Monoclinic Ti4Co2Al5 from first principles

The starting structure is a calculated one from the Open Quantum Materials Database.

How was it computed?
The geometry is from r2SCAN (our DFT code, 500 eV cutoff) under symmetry constraints. Values from the hybrid HSE06 (our DFT code) and PBEsol (our DFT code) follow a separate relaxation.

Computing times, on virtual CPUs of a shared AMD EPYC server
Method | k-points | One run
r2SCAN (our DFT code) | 5×10×4 | 82 s on 1 CPU
PBEsol (our DFT code) | 5×10×4 | 57 s on 1 CPU
r2SCAN (our DFT code, second run) | 5×10×4 | 62 s on 1 CPU
MS-PBEl (VASP) | 5×10×4 | not given
HSEsol (our DFT code) | 5×10×4 | 1.9 min on 4 CPUs
HSE06 (our DFT code) | 5×10×4 | 2 min on 6 CPUs
One run is the wall time to compute the 11-atom cell from scratch, at fixed geometry with those k-points, plus any analysis of its bands, orbitals and charges, which differs between methods.

The properties listed below are for a state with no moment on Co. HSE06 tends to make a metal's bands too wide and its moments too large, so a GGA is often nearer to measurement. The density of states is a broadened average over interpolated bands, and can be 20% or more from the value at the Fermi level itself.

Where are the atoms?
The crystal is monoclinic (P2/m). Its primitive cell in fractional coordinates:
a, b, c = 6.811, 2.948, 8.37 Å; α, β, γ = 90°, 94.54°, 90°
Al 0 0.5 0
Al 0.0414 0.5 0.3284
Al 0.9586 0.5 0.6716
Al 0.3378 0.5 0.8563
Al 0.6622 0.5 0.1437
Ti 0.2853 0 0.5614
Ti 0.7147 0 0.4386
Ti 0.3168 0 0.1455
Ti 0.6832 0 0.8545
Co 0.4207 0.5 0.3608
Co 0.5793 0.5 0.6392

What is known of its stability?
At 0 K, PBEsol finds no imaginary vibration at the zone centre.

What does the calculation predict?
Formation energy (eV/atom): r2SCAN gives −0.412, HSE06 gives −0.361, PBEsol gives −0.438
Volume per atom (Å³): r2SCAN gives 15.23, HSE06 gives 15.08, PBEsol gives 15.04
Bulk modulus (GPa): r2SCAN gives 127, PBEsol gives 126
Density of states within 0.4 eV of E_F (states/eV per atom): r2SCAN gives 0.53, HSE06 gives 0.33, PBEsol gives 0.60

It has no band gap in r2SCAN, and the states at the Fermi level are mainly Ti d and Co d. It has none in HSEsol or HSE06 either. The force field EAM disagrees on the bulk modulus, giving 63 GPa.